Tetragonal ZrAuSn2 from first principles

ZrAuSn2 was built from ZrAuGe2 (P4/mmm) by replacing Ge by Sn.

Method
Structure relaxed by r2SCAN in the program VASP. Relaxed separately: the hybrid HSE06 (VASP), PBEsol (VASP) and the machine-learned potential PET-MAD-S 1.6.

Computing times, on virtual CPUs of a shared Intel Xeon server
Method | k-points | One run
r2SCAN (VASP) | 8×8×10 | not given
r2SCAN (GPAW) | 8×8×10 | 2.3 min on 6 CPUs
PBEsol (VASP) | 8×8×10 | not given
TPSS (VASP) | 8×8×10 | not given
TM (VASP) | 8×8×10 | not given
HSE06 (VASP) | 8×8×8 | not given
PET-MAD-S 1.6 | n/a | under 1 s on 1 CPU
One run is the wall time to compute the 4-atom cell from scratch, at fixed geometry with those k-points, plus any analysis of its bands, orbitals and charges, which differs between methods. HSE06 (VASP) takes its exact exchange from every second k-point along each axis.

The Fermi velocity is from interpolated bands, which at times puts it 10 to 20% too low. HSE06 tends to make a metal's bands too wide and its moments too large, so a GGA is often nearer to measurement. The density of states is a broadened average over interpolated bands, and can be 20% or more from the value at the Fermi level itself.

Properties
Formation energy (eV/atom): r2SCAN gives −0.311, HSE06 gives −0.343, PBEsol gives −0.412, PET-MAD-S 1.6 gives −0.344
Volume per atom (Å³): r2SCAN gives 21.26, HSE06 gives 21.12, PBEsol gives 20.68, PET-MAD-S 1.6 gives 21.11
Bulk modulus (GPa): PET-MAD-S 1.6 gives 93
Density of states at E_F (states/eV per atom): r2SCAN gives 0.45, HSE06 gives 0.36, PBEsol gives 0.49
Highest phonon at Γ (cm⁻¹): PBEsol gives 189, PET-MAD-S 1.6 gives 206
Mean Fermi velocity (10⁵ m/s): r2SCAN gives 6.2, HSE06 gives 7.5, PBEsol gives 5.5

It has no band gap in r2SCAN, and the states at the Fermi level are mainly Zr d and Sn p. It has none in HSE06 either.

Stability
At 0 K, PBEsol finds almost no stiffness against one strain.

Structure
The crystal is tetragonal (P4/mmm). Its primitive cell in extended XYZ format, in Å:
4
Lattice="4.5775 0 0 0 4.5775 0 0 0 4.0591" pbc="T T T"
Sn 0 2.289 2.03
Sn 2.289 0 2.03
Zr 0 0 0
Au 2.289 2.289 0